Relaxed structures: TbCuSi

One point defect at a time was put into TbCuSi: Cu-on-Si antisite; Si-on-Cu antisite; Tb vacancy. The perfect cell has 24 atoms. Its lattice was held, and the atoms relaxed.

A neutral Si-on-Cu antisite in TbCuSi (P63/mmc), 24-atom cell, spin-polarized, relaxed in PBEsol:
{"group": "P-6m2", "cell": {"a": 8.192, "c": 7.434}, "sites": [["Cu", "1e", "2/3", "1/3", 0], ["Cu", "3j", 0.1666, 0.3333, 0], ["Cu", "3k", 0.5011, 0.0022, 0.5], ["Si", "1a", 0, 0, 0], ["Si", "1b", 0, 0, 0.5], ["Si", "1f", "2/3", "1/3", 0.5], ["Si", "3j", 0.5004, 0.0008, 0], ["Si", "3k", 0.1688, 0.3377, 0.5], ["Tb", "2h", "1/3", "2/3", 0.2458], ["Tb", "6n", 0.3302, 0.1651, 0.2479]]}

A neutral Tb vacancy in TbCuSi (P63/mmc), 24-atom cell, spin-polarized, relaxed in PBEsol:
{"group": "P-3m1", "cell": {"a": 8.192, "c": 7.434}, "sites": [["Cu", "2d", "1/3", "2/3", 0.2509], ["Cu", "6i", 0.1653, 0.3307, 0.7577], ["Si", "2d", "1/3", "2/3", 0.7557], ["Si", "6i", 0.1661, 0.3323, 0.251], ["Tb", "1b", 0, 0, 0.5], ["Tb", "3e", 0, 0.5, 0], ["Tb", "3f", 0, 0.5, 0.5]]}
